BaYTe2F (P4/mmm)

This crystal was derived from BaYSe2F (P4/mmm) by replacing Se by Te.

We optimised the atoms and lattice with plane-wave r2SCAN in VASP, keeping the symmetry. We then ran the hybrid HSE06 (VASP) on the result.

Computing times, on virtual CPUs of a shared Intel Xeon server
Method | k-points | One run
r2SCAN (VASP) | 5×5×6 | not given
GLLB-SC (GPAW) | 5×5×6 | 1.9 min on 2 CPUs
rMGGAC (VASP) | 5×5×6 | not given
PBEsol0 (VASP) | 3×3×4 | not given
HSE06 (VASP) | 3×3×4 | not given
One run is the wall time to compute the 5-atom cell from scratch, at fixed geometry with those k-points, plus any analysis of its bands, orbitals and charges, which differs between methods. Semilocal runs correct the energies, forces and stresses of HSE06 (VASP) for a coarse k-mesh, and a single run's time leaves them out.

Spin-orbit coupling is left out of the properties listed below, though the crystal holds Te. For the thermal conductivity, force constants were fitted to randomly displaced supercells, with k-meshes of their own, for the phonons' Boltzmann equation with three-phonon, four-phonon and isotope scattering. The crystal is perfect, ordered and at its 0 K volume, and conduction and scattering by electrons are left out. With r2SCAN or PBEsol, half of about 90 measured crystals came within a fifth and nine in ten within a factor of 2, not counting the softest and most anharmonic, for which no value is given. Heat that tunnels between modes is added, by Wigner's formula. Where no program gave Born charges under r2SCAN, PBEsol's were used, which in eleven tests changed a value by up to 4%. A learned potential lacks long-range dipole forces, and is typically 10 to 25% from DFT. The HSE06 k-mesh is coarse, which can put its gap about 0.05 eV off.

The crystal is tetragonal (P4/mmm). Its primitive cell in POSCAR format:
BaYTe2F
1.0
6.0248 0 0
0 6.0248 0
0 0 4.3905
F Te Y Ba
1 2 1 1
Direct
0.5 0.5 0
0 0.5 0.5
0.5 0 0.5
0.5 0.5 0.5
0 0 0

At 0 K, r2SCAN finds no imaginary vibration at the zone centre.

Property | Method and value
Band gap (eV) | r2SCAN gives 1.19, HSE06 gives 1.52
Formation energy (eV/atom) | r2SCAN gives −2.564
Volume per atom (Å³) | r2SCAN gives 31.87
Mean lattice thermal conductivity at 300 K (W/(m K)) | r2SCAN gives 3.49

In r2SCAN the gap is direct; the valence edge is mainly Te p; the conduction edge is mainly Y d. LDA in the program GPAW disagrees on the band gap, giving 0.56 eV. The hybrid PBEsol0 in the program VASP disagrees on the band gap, giving 2.11 eV.